Relaxed structures: Sb4S3Te3

In Sb4S3Te3, every Sb atom was replaced by Sc or As. Each began in the structure of Sb4S3Te3, and the atoms and the lattice relaxed within its symmetry.

Sb4S3Te3 (Cm), relaxed in rev-vdW-DF2 (VASP):
{"group": "Cm", "cell": {"a": 19.534, "b": 4.105, "c": 7.13, "beta": 97.37}, "sites": [["S", "2a", 0.013, 0.5, 0.4881], ["S", "2a", 0.1715, 0.5, 0.8797], ["S", "2a", 0.1758, 0, 0.3999], ["Sb", "2a", 0.1006, 0.5, 0.2175], ["Sb", "2a", 0.1053, 0, 0.6929], ["Sb", "2a", 0.3944, 0, 0.7911], ["Sb", "2a", 0.4138, 0.5, 0.3195], ["Te", "2a", 0.0034, 0, 0.9998], ["Te", "2a", 0.3036, 0.5, 0.5944], ["Te", "2a", 0.3186, 0, 0.1171]]}

Sb4S3Te3 (Cm), relaxed in r2SCAN+rVV10 (VASP):
{"group": "Cm", "cell": {"a": 19.936, "b": 4.074, "c": 7.201, "beta": 97.76}, "sites": [["S", "2a", 0.33, 0, 0.1298], ["S", "2a", 0.3303, 0.5, 0.5892], ["S", "2a", 0.4868, 0, 0.5213], ["Sb", "2a", 0.0825, 0, 0.6882], ["Sb", "2a", 0.1068, 0.5, 0.209], ["Sb", "2a", 0.3925, 0.5, 0.3004], ["Sb", "2a", 0.4046, 0, 0.7691], ["Te", "2a", 0.1771, 0.5, 0.8857], ["Te", "2a", 0.1922, 0, 0.4095], ["Te", "2a", 0.4973, 0.5, 0.9979]]}

As4S3Te3 (Cm), relaxed in r2SCAN+rVV10 (VASP):
{"group": "Cm", "cell": {"a": 19.485, "b": 3.826, "c": 6.876, "beta": 98.72}, "sites": [["As", "2a", 0.0782, 0, 0.7059], ["As", "2a", 0.1104, 0.5, 0.2161], ["As", "2a", 0.3861, 0.5, 0.2983], ["As", "2a", 0.4158, 0, 0.7533], ["S", "2a", 0.3299, 0, 0.1271], ["S", "2a", 0.3347, 0.5, 0.5746], ["S", "2a", 0.4883, 0, 0.5212], ["Te", "2a", 0.1708, 0.5, 0.891], ["Te", "2a", 0.1887, 0, 0.417], ["Te", "2a", 0.497, 0.5, 0.9955]]}

As4S3Te3 (Cm), held on the lattice of Sb4S3Te3, relaxed in rev-vdW-DF2 (VASP):
{"group": "Cm", "cell": {"a": 19.535, "b": 4.106, "c": 7.129, "beta": 97.37}, "sites": [["As", "2a", 0.0828, 0.5, 0.2417], ["As", "2a", 0.1101, 0, 0.6829], ["As", "2a", 0.396, 0, 0.8057], ["As", "2a", 0.4218, 0.5, 0.3022], ["S", "2a", 0.0073, 0.5, 0.4674], ["S", "2a", 0.1616, 0, 0.4117], ["S", "2a", 0.1623, 0.5, 0.8416], ["Te", "2a", 0.0053, 0, 0.0128], ["Te", "2a", 0.3207, 0.5, 0.6104], ["Te", "2a", 0.3322, 0, 0.1235]]}
